Relaxed structures: MgPt2Ni

One point defect at a time was put into MgPt2Ni: Ni-on-Mg antisite; Pt-on-Ni antisite; Ni-on-Pt antisite. The perfect cell has 32 atoms. Its lattice was held, and the atoms relaxed.

A neutral Ni-on-Mg antisite in MgPt2Ni (P4/mmm), 32-atom cell, spin-polarized, relaxed in r2SCAN:
{"group": "I4/mmm", "cell": {"a": 7.878, "c": 14.565}, "sites": [["Mg", "2b", 0, 0, 0.5], ["Mg", "4c", 0, 0.5, 0], ["Mg", "4d", 0, 0.5, 0.25], ["Mg", "4e", 0, 0, 0.2504], ["Ni", "2a", 0, 0, 0], ["Ni", "8f", 0.25, 0.25, 0.25], ["Ni", "8h", 0.2468, 0.2468, 0], ["Pt", "16n", 0, 0.2462, 0.1223], ["Pt", "16n", 0, 0.2507, 0.3748]]}

A neutral Ni-on-Mg antisite in MgPt2Ni (P4/mmm), 32-atom cell, spin-polarized, relaxed in PBEsol:
{"group": "I4/mmm", "cell": {"a": 7.79, "c": 14.655}, "sites": [["Mg", "2b", 0, 0, 0.5], ["Mg", "4c", 0, 0.5, 0], ["Mg", "4d", 0, 0.5, 0.25], ["Mg", "4e", 0, 0, 0.2505], ["Ni", "2a", 0, 0, 0], ["Ni", "8f", 0.25, 0.25, 0.25], ["Ni", "8h", 0.2446, 0.2446, 0], ["Pt", "16n", 0, 0.2462, 0.1225], ["Pt", "16n", 0, 0.2507, 0.3749]]}

A neutral Pt-on-Ni antisite in MgPt2Ni (P4/mmm), 32-atom cell, spin-polarized, relaxed in r2SCAN:
{"group": "I4/mmm", "cell": {"a": 7.878, "c": 14.565}, "sites": [["Mg", "8f", 0.25, 0.25, 0.25], ["Mg", "8h", 0.2481, 0.2481, 0.5], ["Ni", "2a", 0, 0, 0], ["Ni", "4c", 0, 0.5, 0], ["Ni", "4d", 0, 0.5, 0.25], ["Ni", "4e", 0, 0, 0.2485], ["Pt", "2b", 0, 0, 0.5], ["Pt", "16n", 0, 0.2493, 0.1244], ["Pt", "16n", 0, 0.2539, 0.3711]]}

A neutral Pt-on-Ni antisite in MgPt2Ni (P4/mmm), 32-atom cell, spin-polarized, relaxed in PBEsol:
{"group": "I4/mmm", "cell": {"a": 7.79, "c": 14.655}, "sites": [["Mg", "8f", 0.25, 0.25, 0.25], ["Mg", "8h", 0.2499, 0.2499, 0.5], ["Ni", "2a", 0, 0, 0], ["Ni", "4c", 0, 0.5, 0], ["Ni", "4d", 0, 0.5, 0.25], ["Ni", "4e", 0, 0, 0.2493], ["Pt", "2b", 0, 0, 0.5], ["Pt", "16n", 0, 0.2492, 0.1248], ["Pt", "16n", 0, 0.2539, 0.372]]}

A neutral Ni-on-Pt antisite in MgPt2Ni (P4/mmm), 32-atom cell, spin-polarized, relaxed in r2SCAN:
{"group": "Immm", "cell": {"a": 7.878, "b": 7.878, "c": 14.565}, "sites": [["Mg", "8m", 0.2488, 0, 0.1249], ["Mg", "8m", 0.2498, 0.5, 0.1243], ["Ni", "2a", 0, 0, 0], ["Ni", "8l", 0, 0.2453, 0.1235], ["Ni", "8l", 0, 0.2506, 0.3754], ["Pt", "2b", 0, 0.5, 0.5], ["Pt", "2c", 0, 0, 0.5], ["Pt", "2d", 0, 0.5, 0], ["Pt", "4i", 0, 0, 0.2497], ["Pt", "4j", 0, 0.5, 0.2498], ["Pt", "8k", 0.25, 0.25, 0.25], ["Pt", "8n", 0.245, 0.245, 0]]}

A neutral Ni-on-Pt antisite in MgPt2Ni (P4/mmm), 32-atom cell, spin-polarized, relaxed in PBEsol:
{"group": "Immm", "cell": {"a": 7.79, "b": 7.79, "c": 14.655}, "sites": [["Mg", "8m", 0.2475, 0.5, 0.3754], ["Mg", "8m", 0.2495, 0, 0.3755], ["Ni", "2b", 0, 0.5, 0.5], ["Ni", "8l", 0, 0.2493, 0.1244], ["Ni", "8l", 0, 0.2535, 0.3761], ["Pt", "2a", 0, 0, 0], ["Pt", "2c", 0, 0, 0.5], ["Pt", "2d", 0, 0.5, 0], ["Pt", "4i", 0, 0, 0.2493], ["Pt", "4j", 0, 0.5, 0.2499], ["Pt", "8k", 0.25, 0.25, 0.25], ["Pt", "8n", 0.2449, 0.2546, 0.5]]}
